Relaxed structures: Al2PAs

In Al2PAs, one As atom in 6 (site 2 of 3) was replaced by Se or Te. All runs used one cell of 24 atoms, in which the atoms and the lattice relaxed.

Se substituting for As (site 2 of 3) in Al2PAs (Pm), 1 in 6, spin-polarized, relaxed in PBE (VASP):
24
Lattice="-3.9702 -0.01 -6.8773 -3.9702 0.01 6.8773 -3.9702 9.7025 0.0162" pbc="T T T"
Al -7.94 9.659 -6.769
Al -5.952 3.337 -5.714
Al -7.94 6.456 -4.512
Al -9.849 9.587 -3.473
Al -6.032 9.587 -3.473
P -5.949 7.226 -3.426
As -3.97 0.826 -2.289
Al -3.97 3.303 -2.301
Al -7.94 3.387 -2.285
Al -5.964 6.41 -1.19
P -5.948 4.025 -1.146
As -7.94 7.226 0.014
As -3.97 7.225 0.006
Al -7.94 9.676 0.019
As -5.937 0.87 1.15
As -2.003 0.87 1.15
Al -5.959 3.347 1.164
P -7.94 4.075 2.308
P -3.97 4.071 2.305
Al -7.94 6.454 2.354
P -5.962 7.236 3.451
Se -3.97 0.813 4.573
P -5.963 4.035 5.731
Al -5.947 6.42 5.687

Te substituting for As (site 2 of 3) in Al2PAs (Pm), 1 in 6, spin-polarized, relaxed in PBE (VASP):
24
Lattice="-3.9931 -0.0074 -6.9155 -3.9931 0.0074 6.9155 -3.9931 9.7708 0.0126" pbc="T T T"
Al -7.986 9.684 -6.7
Al -5.984 3.365 -5.746
Al -7.986 6.479 -4.552
P -5.993 7.245 -3.457
Al -9.806 9.603 -3.549
Al -6.166 9.603 -3.549
As -3.993 0.844 -2.291
Al -3.993 3.338 -2.312
Al -7.986 3.541 -2.299
Al -5.993 6.472 -1.195
P -5.969 4.085 -1.142
As -7.986 7.279 0.013
As -3.993 7.264 0.013
Al -7.986 9.738 0.012
As -5.961 0.881 1.153
As -2.025 0.881 1.153
Al -5.995 3.373 1.17
P -7.986 4.102 2.319
P -3.993 4.102 2.299
Al -7.986 6.491 2.363
P -5.986 7.252 3.459
Te -3.993 0.821 4.596
Al -5.986 6.479 5.72
P -6.01 4.092 5.773
